Relaxed structures: TiTaSi4

In TiTaSi4, one Ti atom in 6 was replaced by V, Zr or Nb. All runs used one cell of 36 atoms, in which the atoms and the lattice relaxed.

V substituting for Ti in TiTaSi4 (F222), 1 in 6, relaxed in PBE:
{"group": "C222", "cell": {"a": 8.616, "b": 14.384, "c": 8.326}, "sites": [["Si", "4i", 0, 0, 0.1552], ["Si", "4j", 0, 0.5, 0.3472], ["Si", "4k", 0.25, 0.25, 0.5894], ["Si", "4k", 0.25, 0.25, 0.9112], ["Si", "8l", 0.0004, 0.1655, 0.6536], ["Si", "8l", 0.0005, 0.333, 0.1543], ["Si", "8l", 0.2473, 0.0823, 0.4107], ["Si", "8l", 0.2497, 0.4168, 0.0903], ["Ta", "4k", 0.25, 0.25, 0.2517], ["Ta", "8l", 0.2498, 0.4167, 0.7506], ["Ti", "2b", 0, 0.5, 0], ["Ti", "4g", 0, 0.1663, 0], ["Ti", "4h", 0, 0.3335, 0.5], ["V", "2d", 0, 0, 0.5]]}

Zr substituting for Ti in TiTaSi4 (F222), 1 in 6, relaxed in PBE:
{"group": "C222", "cell": {"a": 8.651, "b": 14.532, "c": 8.372}, "sites": [["Si", "4i", 0, 0, 0.1515], ["Si", "4j", 0, 0.5, 0.3451], ["Si", "4k", 0.25, 0.25, 0.5884], ["Si", "4k", 0.25, 0.25, 0.9097], ["Si", "8l", 0.0005, 0.3339, 0.8464], ["Si", "8l", 0.0005, 0.1697, 0.656], ["Si", "8l", 0.2447, 0.4146, 0.4077], ["Si", "8l", 0.2496, 0.0833, 0.0882], ["Ta", "4k", 0.25, 0.25, 0.2477], ["Ta", "8l", 0.2499, 0.0834, 0.75], ["Ti", "2b", 0, 0.5, 0], ["Ti", "4g", 0, 0.167, 0], ["Ti", "4h", 0, 0.3332, 0.5], ["Zr", "2d", 0, 0, 0.5]]}

Nb substituting for Ti in TiTaSi4 (F222), 1 in 6, relaxed in PBE:
{"group": "C222", "cell": {"a": 8.637, "b": 14.446, "c": 8.354}, "sites": [["Nb", "2d", 0, 0, 0.5], ["Si", "4i", 0, 0, 0.1533], ["Si", "4j", 0, 0.5, 0.3465], ["Si", "4k", 0.25, 0.25, 0.5887], ["Si", "4k", 0.25, 0.25, 0.9101], ["Si", "8l", 0.0001, 0.3335, 0.1532], ["Si", "8l", 0.0005, 0.1681, 0.6548], ["Si", "8l", 0.248, 0.4156, 0.407], ["Si", "8l", 0.2499, 0.4168, 0.0894], ["Ta", "4k", 0.25, 0.25, 0.2495], ["Ta", "8l", 0.2499, 0.0833, 0.7503], ["Ti", "2b", 0, 0.5, 0], ["Ti", "4g", 0, 0.1666, 0], ["Ti", "4h", 0, 0.3334, 0.5]]}
